Relaxed structures: MoReS4

In a sheet of MoReS4, every Mo atom was replaced by Ta or W. Each began in the structure of MoReS4, and the atoms and the in-plane lattice relaxed within its symmetry.

A sheet of TaReS4, relaxed in LDA (VASP):
6
Lattice="5.4611 0 0 0 3.155 0 0 0 16.324" pbc="T T F"
S 3.607 0 6.614
S 0.951 1.578 6.574
Ta 5.46 0 8.162
Re 2.718 1.578 8.162
S 3.607 0 9.71
S 0.951 1.578 9.75

A sheet of WReS4, relaxed in LDA (VASP):
6
Lattice="5.4346 0 0 0 3.0795 0 0 0 16.3103" pbc="T T F"
S 0.898 1.54 6.51
S 3.638 0 6.648
W 0.11 0 8.155
Re 2.594 1.54 8.155
S 3.638 0 9.662
S 0.898 1.54 9.801
